Relaxed structures: GeSiO4

In GeSiO4, every Si atom was replaced by Ti or Sn. Each began in the structure of GeSiO4, and the atoms and the lattice relaxed within its symmetry.

GeTiO4 (Cmmm), relaxed in r2SCAN+rVV10 (VASP):
{"group": "Cmmm", "cell": {"a": 6.371, "b": 6.407, "c": 2.899}, "sites": [["Ge", "2c", 0, 0.5, 0.5], ["O", "4h", 0.2006, 0, 0.5], ["O", "4i", 0, 0.3094, 0], ["Ti", "2a", 0, 0, 0]]}

GeTiO4 (Cmmm), held on the lattice of GeSiO4, relaxed in LDA (Quantum ESPRESSO):
{"group": "Cmmm", "cell": {"a": 6.01, "b": 6.073, "c": 2.766}, "sites": [["Ge", "2c", 0, 0.5, 0.5], ["O", "4g", 0.1939, 0.5, 0], ["O", "4j", 0, 0.204, 0.5], ["Ti", "2a", 0, 0, 0]]}

GeTiO4 (Cmmm), held on the lattice of GeSiO4, relaxed in r2SCAN+rVV10 (VASP):
{"group": "Cmmm", "cell": {"a": 6.033, "b": 6.096, "c": 2.774}, "sites": [["Ge", "2c", 0, 0.5, 0.5], ["O", "4g", 0.1935, 0.5, 0], ["O", "4j", 0, 0.2048, 0.5], ["Ti", "2a", 0, 0, 0]]}
